Relaxed structures: Na3AuS2

In Na3AuS2, one Au atom in 4 was replaced by Mn, Ni or Zn. All runs used one cell of 24 atoms, in which the atoms and the lattice relaxed.

Na3AuS2 (R-3c), relaxed in PBEsol (VASP):
{"group": "R-3c", "cell": {"a": 7.62, "c": 16.504}, "sites": [["Au", "6b", 0, 0, 0], ["Na", "18e", 0, 0.2849, 0.25], ["S", "12c", 0, 0, 0.1389]]}

Mn substituting for Au in Na3AuS2 (R-3c), 1 in 4, spin-polarized, relaxed in PBEsol (VASP):
{"group": "R-3", "cell": {"a": 7.646, "c": 33.005}, "sites": [["Au", "3b", 0, 0, 0.5], ["Au", "6c", 0, 0, 0.2496], ["Mn", "3a", 0, 0, 0], ["Na", "18f", 0.0003, 0.7178, 0.1245], ["Na", "18f", 0.0068, 0.2851, 0.3749], ["S", "6c", 0, 0, 0.0665], ["S", "6c", 0, 0, 0.1803], ["S", "6c", 0, 0, 0.319], ["S", "6c", 0, 0, 0.4306]]}

Ni substituting for Au in Na3AuS2 (R-3c), 1 in 4, spin-polarized, relaxed in PBEsol (VASP):
{"group": "R-3", "cell": {"a": 7.617, "c": 32.699}, "sites": [["Au", "3b", 0, 0, 0.5], ["Au", "6c", 0, 0, 0.2493], ["Na", "18f", 0.0008, 0.7171, 0.124], ["Na", "18f", 0.002, 0.7144, 0.6269], ["Ni", "3a", 0, 0, 0], ["S", "6c", 0, 0, 0.0639], ["S", "6c", 0, 0, 0.1793], ["S", "6c", 0, 0, 0.3191], ["S", "6c", 0, 0, 0.4299]]}

Zn substituting for Au in Na3AuS2 (R-3c), 1 in 4, relaxed in PBEsol (VASP) (doubtful):
{"group": "R-3", "cell": {"a": 7.647, "c": 33.34}, "sites": [["Au", "3b", 0, 0, 0.5], ["Au", "6c", 0, 0, 0.2497], ["Na", "18f", 0.0004, 0.7162, 0.8746], ["Na", "18f", 0.0108, 0.7258, 0.3761], ["S", "6c", 0, 0, 0.0665], ["S", "6c", 0, 0, 0.1806], ["S", "6c", 0, 0, 0.319], ["S", "6c", 0, 0, 0.4312], ["Zn", "3a", 0, 0, 0]]}
